Crystal record: La2Pd2SnAs (P-6m2)

This crystal was modelled from La2Pd2GeAs (P-6m2) by replacing Ge by Sn.

Structure relaxed by r2SCAN in our DFT code. Relaxed separately: PBEsol (our DFT code).

Computing times, on virtual CPUs of a shared AMD EPYC server
Method | k-points | One run
r2SCAN (our DFT code) | 10×10×5 | 57 s on 1 CPU
PBEsol (our DFT code) | 10×10×5 | 29 s on 1 CPU
LAK (VASP) | 10×10×5 | not given
HSE06 (our DFT code) | 8×8×4 | 1.8 min on 6 CPUs
One run is the wall time to compute the 6-atom cell from scratch, at fixed geometry with those k-points, plus any analysis of its bands, orbitals and charges, which differs between methods.

The plasma energy is the unscreened one, from the bands' slopes on the Fermi surface, which was sampled on a fine grid of its own, and not on the k-mesh. It is not the plasmon's energy, which is shifted by transitions between bands. Among metals that have been measured, Drude fits to optical data mostly come within 10% of such values for simple and noble metals. They are up to about 40% lower for transition metals and their compounds, and lower still for strongly correlated ones. The mean over directions is a root mean square, and can be far from the value in any one direction: here the values in the basal plane and along c differ by a factor of up to 2.2. The product ρλ of resistivity and mean free path follows from the Fermi surface alone, which was sampled on a fine grid of its own, and not on the k-mesh. It assumes one mean free path λ for all electrons, and gives neither ρ nor λ by itself. The smaller it is, the less resistivity a thin film's or wire's surfaces add. As a guide to real films it is rough: among metals that have been measured, fits to resistivity against thickness match it for some, and are larger for most, at times tenfold. The mean over directions is a harmonic one, and can be far from the value in any one direction: here the values in the basal plane and along c differ by a factor of up to 1.5.

The crystal is hexagonal (P-6m2). Its primitive cell in JSON:
{"lattice_angstrom": [[4.4952, 0.0, 0.0], [-2.2476, 3.8929, 0.0], [0.0, 0.0, 8.3604]], "species": ["Sn", "As", "Pd", "Pd", "La", "La"], "fractional": [[0.3333, 0.6667, 0.5], [0.6667, 0.3333, 0.0], [0.3333, 0.6667, 0.0], [0.6667, 0.3333, 0.5], [0.0, 0.0, 0.2342], [0.0, 0.0, 0.7658]]}

Property | r2SCAN | PBEsol
Formation energy (eV/atom) | −1.156 | −1.044
Volume per atom (Å³) | 24.38 | 23.40
Drude plasma energy (mean over directions), in eV | 2.99 | 2.96
Resistivity times mean free path, ρλ (mean over directions), in 10⁻¹⁶ Ω m² | 26.8 | 24.4

It has no band gap in r2SCAN. It has none in HSE06 either.

At 0 K, PBEsol finds an imaginary vibration in a supercell of 192 atoms, which may only come from too few k-points.